Crystal record: Zr5IrIn4 (P4/mmm)

This crystal was modelled from Sc5IrIn4 (P4/mmm) by replacing Sc by Zr.

How was it computed?
VASP relaxed the cell in r2SCAN, with PBE PAW potentials (Zr_sv, In_d, Ir), a 500 eV cutoff, Gaussian smearing of 0.1 eV. A copy was also relaxed with PBEsol (VASP) and the machine-learned potential PET-OMat-S.

Computing times, on virtual CPUs of a shared Intel Xeon server
Method | k-points | One run
r2SCAN (VASP) | 10×10×2 | 4.3 min on 6 CPUs
PBEsol (VASP) | 10×10×2 | 93 s on 8 CPUs
MS0 (VASP) | 10×10×2 | 16 min on 2 CPUs
PET-OMat-S | n/a | under 1 s on 1 CPU
One run is the wall time to compute the 10-atom cell from scratch, at fixed geometry with those k-points, plus any analysis of its bands, orbitals and charges, which differs between methods.

The density of states is a broadened average over interpolated bands, and can be 20% or more from the value at the Fermi level itself.

What does the calculation predict?
Property | Method and value
Formation energy (eV/atom) | r2SCAN gives −0.530, PBEsol gives −0.480, PET-OMat-S gives −0.420
Volume per atom (Å³) | r2SCAN gives 21.06, PBEsol gives 20.42, PET-OMat-S gives 21.30
Bulk modulus (GPa) | PET-OMat-S gives 101
Density of states at E_F (states/eV per atom) | r2SCAN gives 0.64, PBEsol gives 0.67

It has no band gap in r2SCAN, and the states at the Fermi level are mainly Zr d.

What is known of its stability?
At 0 K, PET-OMat-S finds no imaginary vibration in a supercell of 40 atoms.

Where are the atoms?
{"space_group": "P4/mmm (No. 123)", "abc_angstrom": [3.11, 3.11, 21.778], "angles": [90, 90, 90], "sites": [["Zr", "1a", 0, 0, 0], ["Zr", "2g", 0, 0, 0.2058], ["Zr", "2g", 0, 0, 0.417], ["In", "2h", 0.5, 0.5, 0.1032], ["In", "2h", 0.5, 0.5, 0.31], ["Ir", "1d", 0.5, 0.5, 0.5]]}